Hexagonal W6CdSiSe6 from first principles

W6CdSiSe6 was derived from W6CdPbSe6 (P-6; itself made from Mo3InSe3 by substitution) by replacing Pb by Si.

The geometry is from PBE (VASP, 450 eV cutoff) under symmetry constraints. Single-point runs followed with LAK (VASP). Values from the machine-learned potential PET-OMat-S follow a separate relaxation.

Computing times, on virtual CPUs of a shared server
Method | k-points | One run
PBE (VASP) | 4×4×7 | 4.1 min on 1 CPU
LAK (VASP) | 4×4×7 | 4.7 min on 2 CPUs
PET-OMat-S | n/a | under 1 s on 1 CPU
One run is the wall time to compute the 14-atom cell from scratch, at fixed geometry with those k-points, plus any analysis of its bands, orbitals and charges, which differs between methods.

A machine-learned potential finds that this structure, once disturbed, distorts and gains at least 25 meV per atom. The density of states is a broadened average over interpolated bands, and can be 20% or more from the value at the Fermi level itself.

The crystal is hexagonal (P-6). Its primitive cell in extended XYZ format, in Å:
14
Lattice="8.4093 0 0 -4.2046 7.2826 0 0 0 4.6072" pbc="T T T"
Se 0.751 6.776 0
Se -2.039 4.545 0
Se 1.288 3.244 0
Se 3.483 5.392 2.304
Se 1.998 0.321 2.304
Se 7.132 1.57 2.304
Cd 0 4.855 2.304
W 5.706 1.982 0
W 3.84 3.951 0
W 3.068 1.35 0
W 2.713 2.864 2.304
W 4.572 0.917 2.304
W 5.329 3.501 2.304
Si 0 0 0

Property | PBE | PET-OMat-S | LAK
Formation energy (eV/atom) | −0.018 | −0.033 | n/a
Volume per atom (Å³) | 20.15 | 20.38 | n/a
Density of states within 0.4 eV of E_F (states/eV per atom) | 0.34 | n/a | 0.30

It has no band gap in PBE. The tight-binding model GFN1-xTB disagrees on the density of states within 0.4 eV of E_F, giving 0.11 states/eV per atom.

At 0 K, PET-OMat-S finds it unstable, with imaginary vibration at the zone centre (down to 70i cm⁻¹).